Tetragonal Ta2NbPt from first principles

Ta2NbPt was built from Ta2NbIr (P4/mmm) by replacing Ir by Pt.

Method
Our DFT code relaxed the cell in r2SCAN, with our DFT code's soft PAW datasets, plane waves to 500 eV, Gaussian smearing of 0.1 eV. A copy was also relaxed with the hybrid HSE06 (our DFT code), PBEsol (our DFT code) and the machine-learned potential PET-OMat-S.

Computing times, on virtual CPUs of a shared AMD EPYC server
Method | k-points | One run
r2SCAN (our DFT code) | 9×9×12 | 34 s on 1 CPU
r2SCAN (GPAW) | 9×9×12 | not given
PBEsol (our DFT code) | 9×9×12 | 18 s on 1 CPU
r2SCAN-L (VASP) | 9×9×12 | not given
r2SCAN+SOC (our DFT code) | 9×9×12 | 46 s on 1 CPU
HSE06 (our DFT code) | 7×7×10 | 22 s on 4 CPUs
PET-OMat-S | n/a | under 1 s on 1 CPU
PBEsol+DMFT (w2dynamics) | 16×12×12 | not given
One run is the wall time to compute the 4-atom cell from scratch, at fixed geometry with those k-points, plus any analysis of its bands, orbitals and charges, which differs between methods. DMFT's k-points and times are for primitive cells, which can have fewer atoms, and one run covers its bands and all the iterations of its loop.

A machine-learned potential finds that this structure, once disturbed, distorts and gains at least 18 meV per atom. The Fermi velocity is from interpolated bands, which at times puts it 10 to 20% too low. HSE06 tends to make a metal's bands too wide and its moments too large, so a GGA is often nearer to measurement. The density of states is a broadened average over interpolated bands, and can be 20% or more from the value at the Fermi level itself.

Properties
Property | r2SCAN | HSE06 | PBEsol | PET-OMat-S
Formation energy (eV/atom) | −0.360 | −0.403 | −0.341 | −0.332
Volume per atom (Å³) | 17.08 | 17.01 | 16.78 | 17.41
Bulk modulus (GPa) | n/a | n/a | 235 | 205
Density of states at E_F (states/eV per atom) | 0.86 | 0.71 | 0.89 | n/a
Shear modulus (GPa) | n/a | n/a | 71 | 56
Debye temperature from elasticity (K) | n/a | n/a | 275 | 247
Highest phonon at Γ (cm⁻¹) | n/a | 228 | 222 | 216
Mean Fermi velocity (10⁵ m/s) | 3.5 | 3.9 | 3.6 | n/a

It has no band gap in r2SCAN. It has none in HSE06 either. Dynamical mean-field theory (PBEsol+DMFT in w2dynamics; U = 3 eV and J = 0.48 eV on Nb d) describes the paramagnet at 600 K. Such results depend on U and J. The paramagnet is a Fermi liquid. It has a mass enhancement of 1.0 and no large unscreened d moment.

Stability
At 0 K, PBEsol finds no imaginary vibration at the zone centre, though PET-OMat-S finds it unstable, with imaginary vibration in a supercell of 64 atoms (down to 80i cm⁻¹).

Structure
Tetragonal, P4/mmm (No. 123), with a = 4.451 Å, c = 3.450 Å
Nb 1a (0, 0, 0)
Ta 2e (0, 1/2, 1/2)
Pt 1c (1/2, 1/2, 0)